Relaxed structures: ScHfP2

In ScHfP2, one Hf atom in 8 was replaced by Y, Zr or Mo. All runs used one cell of 32 atoms, in which the atoms and the lattice relaxed.

ScHfP2 (I41/amd), relaxed in PBEsol:
{"group": "I4_1/amd", "origin": 2, "cell": {"a": 5.199, "c": 10.433}, "sites": [["Hf", "4a", 0, 0.25, 0.875], ["P", "8e", 0, 0.25, 0.1251], ["Sc", "4b", 0, 0.25, 0.375]]}

ScHfP2 (I41/amd), relaxed in r2SCAN+SOC:
{"group": "I4_1/amd", "origin": 2, "cell": {"a": 5.25, "c": 10.545}, "sites": [["Hf", "4a", 0, 0.25, 0.875], ["P", "8e", 0, 0.25, 0.1243], ["Sc", "4b", 0, 0.25, 0.375]]}

ScHfP2 (I41/amd), relaxed in HSE06:
{"group": "I4_1/amd", "origin": 2, "cell": {"a": 5.24, "c": 10.53}, "sites": [["Hf", "4a", 0, 0.25, 0.875], ["P", "8e", 0, 0.25, 0.1251], ["Sc", "4b", 0, 0.25, 0.375]]}

Y substituting for Hf in ScHfP2 (I41/amd), 1 in 8, relaxed in r2SCAN:
{"group": "I-42m", "cell": {"a": 7.474, "c": 21.19}, "sites": [["Hf", "2b", 0, 0, 0.5], ["Hf", "4d", 0, 0.5, 0.25], ["Hf", "8i", 0.2497, 0.2497, 0.6257], ["P", "4e", 0, 0, 0.1288], ["P", "4e", 0, 0, 0.3757], ["P", "8h", 0, 0.5, 0.1257], ["P", "8i", 0.2439, 0.2439, 0.5008], ["P", "8i", 0.25, 0.25, 0.2497], ["Sc", "4c", 0, 0.5, 0], ["Sc", "4e", 0, 0, 0.2517], ["Sc", "8i", 0.2498, 0.2498, 0.3746], ["Y", "2a", 0, 0, 0]]}

Y substituting for Hf in ScHfP2 (I41/amd), 1 in 8, relaxed in PBEsol:
{"group": "I-42m", "cell": {"a": 7.396, "c": 20.953}, "sites": [["Hf", "2b", 0, 0, 0.5], ["Hf", "4d", 0, 0.5, 0.25], ["Hf", "8i", 0.2498, 0.2498, 0.6255], ["P", "4e", 0, 0, 0.129], ["P", "4e", 0, 0, 0.3755], ["P", "8h", 0, 0.5, 0.1253], ["P", "8i", 0.2443, 0.2443, 0.5004], ["P", "8i", 0.25, 0.25, 0.75], ["Sc", "4c", 0, 0.5, 0], ["Sc", "4e", 0, 0, 0.2519], ["Sc", "8i", 0.2497, 0.2497, 0.3748], ["Y", "2a", 0, 0, 0]]}

Y substituting for Hf in ScHfP2 (I41/amd), 1 in 8, relaxed in r2SCAN+SOC:
{"group": "I-42m", "cell": {"a": 7.472, "c": 21.183}, "sites": [["Hf", "2b", 0, 0, 0.5], ["Hf", "4d", 0, 0.5, 0.25], ["Hf", "8i", 0.2497, 0.2497, 0.6257], ["P", "4e", 0, 0, 0.1288], ["P", "4e", 0, 0, 0.3757], ["P", "8h", 0, 0.5, 0.1257], ["P", "8i", 0.2438, 0.2438, 0.5008], ["P", "8i", 0.25, 0.25, 0.7496], ["Sc", "4c", 0, 0.5, 0], ["Sc", "4e", 0, 0, 0.2517], ["Sc", "8i", 0.2498, 0.2498, 0.3746], ["Y", "2a", 0, 0, 0]]}

Y substituting for Hf in ScHfP2 (I41/amd), 1 in 8, relaxed in HSE06:
{"group": "I-42m", "cell": {"a": 7.457, "c": 21.142}, "sites": [["Hf", "2b", 0, 0, 0.5], ["Hf", "4d", 0, 0.5, 0.25], ["Hf", "8i", 0.2497, 0.2497, 0.6257], ["P", "4e", 0, 0, 0.1289], ["P", "4e", 0, 0, 0.3754], ["P", "8h", 0, 0.5, 0.1254], ["P", "8i", 0.2443, 0.2443, 0.5005], ["P", "8i", 0.25, 0.25, 0.75], ["Sc", "4c", 0, 0.5, 0], ["Sc", "4e", 0, 0, 0.2516], ["Sc", "8i", 0.2498, 0.2498, 0.3747], ["Y", "2a", 0, 0, 0]]}

Zr substituting for Hf in ScHfP2 (I41/amd), 1 in 8, relaxed in r2SCAN:
{"group": "I-42m", "cell": {"a": 7.434, "c": 21.115}, "sites": [["Hf", "2b", 0, 0, 0.5], ["Hf", "4d", 0, 0.5, 0.25], ["Hf", "8i", 0.2493, 0.2493, 0.1248], ["P", "4e", 0, 0, 0.1257], ["P", "4e", 0, 0, 0.3753], ["P", "8h", 0, 0.5, 0.1254], ["P", "8i", 0.2484, 0.2484, 0.5003], ["P", "8i", 0.25, 0.25, 0.7496], ["Sc", "4c", 0, 0.5, 0], ["Sc", "4e", 0, 0, 0.2502], ["Sc", "8i", 0.2498, 0.2498, 0.8751], ["Zr", "2a", 0, 0, 0]]}

Zr substituting for Hf in ScHfP2 (I41/amd), 1 in 8, relaxed in PBEsol:
{"group": "I-42m", "cell": {"a": 7.358, "c": 20.881}, "sites": [["Hf", "2b", 0, 0, 0.5], ["Hf", "4d", 0, 0.5, 0.25], ["Hf", "8i", 0.2495, 0.2495, 0.1248], ["P", "4e", 0, 0, 0.1259], ["P", "4e", 0, 0, 0.375], ["P", "8h", 0, 0.5, 0.125], ["P", "8i", 0.2487, 0.2487, 0.5], ["P", "8i", 0.25, 0.25, 0.75], ["Sc", "4c", 0, 0.5, 0], ["Sc", "4e", 0, 0, 0.2503], ["Sc", "8i", 0.2499, 0.2499, 0.8751], ["Zr", "2a", 0, 0, 0]]}

Zr substituting for Hf in ScHfP2 (I41/amd), 1 in 8, relaxed in r2SCAN+SOC:
{"group": "I-42m", "cell": {"a": 7.432, "c": 21.108}, "sites": [["Hf", "2b", 0, 0, 0.5], ["Hf", "4d", 0, 0.5, 0.25], ["Hf", "8i", 0.2493, 0.2493, 0.1248], ["P", "4e", 0, 0, 0.1257], ["P", "4e", 0, 0, 0.3753], ["P", "8h", 0, 0.5, 0.1254], ["P", "8i", 0.2484, 0.2484, 0.5004], ["P", "8i", 0.25, 0.25, 0.7496], ["Sc", "4c", 0, 0.5, 0], ["Sc", "4e", 0, 0, 0.2502], ["Sc", "8i", 0.2498, 0.2498, 0.8751], ["Zr", "2a", 0, 0, 0]]}

Zr substituting for Hf in ScHfP2 (I41/amd), 1 in 8, relaxed in HSE06:
{"group": "I-42m", "cell": {"a": 7.416, "c": 21.071}, "sites": [["Hf", "2b", 0, 0, 0.5], ["Hf", "4d", 0, 0.5, 0.25], ["Hf", "8i", 0.2492, 0.2492, 0.1248], ["P", "4e", 0, 0, 0.1258], ["P", "4e", 0, 0, 0.3749], ["P", "8h", 0, 0.5, 0.125], ["P", "8i", 0.2488, 0.2488, 0.5], ["P", "8i", 0.25, 0.25, 0.75], ["Sc", "4c", 0, 0.5, 0], ["Sc", "4e", 0, 0, 0.2501], ["Sc", "8i", 0.2498, 0.2498, 0.8752], ["Zr", "2a", 0, 0, 0]]}

Mo substituting for Hf in ScHfP2 (I41/amd), 1 in 8, relaxed in r2SCAN:
{"group": "I-42m", "cell": {"a": 7.404, "c": 20.997}, "sites": [["Hf", "2b", 0, 0, 0.5], ["Hf", "4d", 0, 0.5, 0.25], ["Hf", "8i", 0.2464, 0.2464, 0.1237], ["Mo", "2a", 0, 0, 0], ["P", "4e", 0, 0, 0.122], ["P", "4e", 0, 0, 0.3746], ["P", "8h", 0, 0.5, 0.1248], ["P", "8i", 0.2472, 0.2472, 0.0001], ["P", "8i", 0.2499, 0.2499, 0.7495], ["Sc", "4c", 0, 0.5, 0], ["Sc", "4e", 0, 0, 0.2481], ["Sc", "8i", 0.2485, 0.2485, 0.8758]]}

Mo substituting for Hf in ScHfP2 (I41/amd), 1 in 8, relaxed in PBEsol:
{"group": "I-42m", "cell": {"a": 7.326, "c": 20.767}, "sites": [["Hf", "2b", 0, 0, 0.5], ["Hf", "4d", 0, 0.5, 0.25], ["Hf", "8i", 0.2472, 0.2472, 0.124], ["Mo", "2a", 0, 0, 0], ["P", "4e", 0, 0, 0.1219], ["P", "4e", 0, 0, 0.3741], ["P", "8h", 0, 0.5, 0.1244], ["P", "8i", 0.2464, 0.2464, 0.9997], ["P", "8i", 0.2499, 0.2499, 0.7499], ["Sc", "4c", 0, 0.5, 0], ["Sc", "4e", 0, 0, 0.2478], ["Sc", "8i", 0.2486, 0.2486, 0.8755]]}

Mo substituting for Hf in ScHfP2 (I41/amd), 1 in 8, relaxed in r2SCAN+SOC:
{"group": "I-42m", "cell": {"a": 7.402, "c": 20.99}, "sites": [["Hf", "2b", 0, 0, 0.5], ["Hf", "4d", 0, 0.5, 0.25], ["Hf", "8i", 0.2464, 0.2464, 0.1237], ["Mo", "2a", 0, 0, 0], ["P", "4e", 0, 0, 0.122], ["P", "4e", 0, 0, 0.3747], ["P", "8h", 0, 0.5, 0.1248], ["P", "8i", 0.2473, 0.2473, 0.0002], ["P", "8i", 0.2499, 0.2499, 0.7495], ["Sc", "4c", 0, 0.5, 0], ["Sc", "4e", 0, 0, 0.2481], ["Sc", "8i", 0.2485, 0.2485, 0.8758]]}

Mo substituting for Hf in ScHfP2 (I41/amd), 1 in 8, relaxed in HSE06:
{"group": "I-42m", "cell": {"a": 7.386, "c": 20.946}, "sites": [["Hf", "2b", 0, 0, 0.5], ["Hf", "4d", 0, 0.5, 0.25], ["Hf", "8i", 0.2459, 0.2459, 0.1235], ["Mo", "2a", 0, 0, 0], ["P", "4e", 0, 0, 0.122], ["P", "4e", 0, 0, 0.3742], ["P", "8h", 0, 0.5, 0.1244], ["P", "8i", 0.2468, 0.2468, 0.9997], ["P", "8i", 0.2499, 0.2499, 0.7498], ["Sc", "4c", 0, 0.5, 0], ["Sc", "4e", 0, 0, 0.2477], ["Sc", "8i", 0.2484, 0.2484, 0.8758]]}
